Relaxed structures: Ni5Al3

In Ni5Al3, a fraction x of the Al atoms was replaced by In. Every composition used one cell of 16 atoms with 6 of these sites, and the atoms and the lattice relaxed.

Ni5Al3 (Cmmm), relaxed in r2SCAN (VASP):
{"group": "Cmmm", "cell": {"a": 6.551, "b": 7.415, "c": 3.731}, "sites": [["Al", "2b", 0, 0.5, 0], ["Al", "4j", 0, 0.221, 0.5], ["Ni", "2a", 0, 0, 0], ["Ni", "4e", 0.25, 0.25, 0], ["Ni", "4h", 0.2237, 0.5, 0.5]]}

Ni5Al2In (Cmmm), relaxed in PBEsol (VASP):
{"group": "Cmmm", "cell": {"a": 6.907, "b": 7.591, "c": 3.715}, "sites": [["Al", "4j", 0, 0.2174, 0.5], ["In", "2b", 0, 0.5, 0], ["Ni", "2a", 0, 0, 0], ["Ni", "4e", 0.25, 0.25, 0], ["Ni", "4h", 0.2472, 0.5, 0.5]]}

Ni5AlIn2 (Cmmm), relaxed in r2SCAN (VASP):
{"group": "Cmmm", "cell": {"a": 6.78, "b": 7.837, "c": 3.946}, "sites": [["Al", "2b", 0, 0.5, 0], ["In", "4j", 0, 0.2182, 0.5], ["Ni", "2a", 0, 0, 0], ["Ni", "4e", 0.25, 0.25, 0], ["Ni", "4h", 0.2113, 0.5, 0.5]]}

Ni5AlIn2 (Cmmm), relaxed in PBEsol (VASP):
{"group": "Cmmm", "cell": {"a": 6.751, "b": 7.81, "c": 3.934}, "sites": [["Al", "2b", 0, 0.5, 0], ["In", "4j", 0, 0.2181, 0.5], ["Ni", "2a", 0, 0, 0], ["Ni", "4e", 0.25, 0.25, 0], ["Ni", "4h", 0.2116, 0.5, 0.5]]}

Ni10AlIn5 (Immm), relaxed in PBEsol (VASP):
{"group": "Immm", "cell": {"a": 6.75, "b": 7.923, "c": 7.995}, "sites": [["Al", "2d", 0, 0.5, 0], ["In", "2b", 0, 0.5, 0.5], ["In", "8l", 0, 0.2177, 0.2492], ["Ni", "2a", 0, 0, 0], ["Ni", "2c", 0, 0, 0.5], ["Ni", "8m", 0.2179, 0.5, 0.2372], ["Ni", "8n", 0.2431, 0.2601, 0]]}
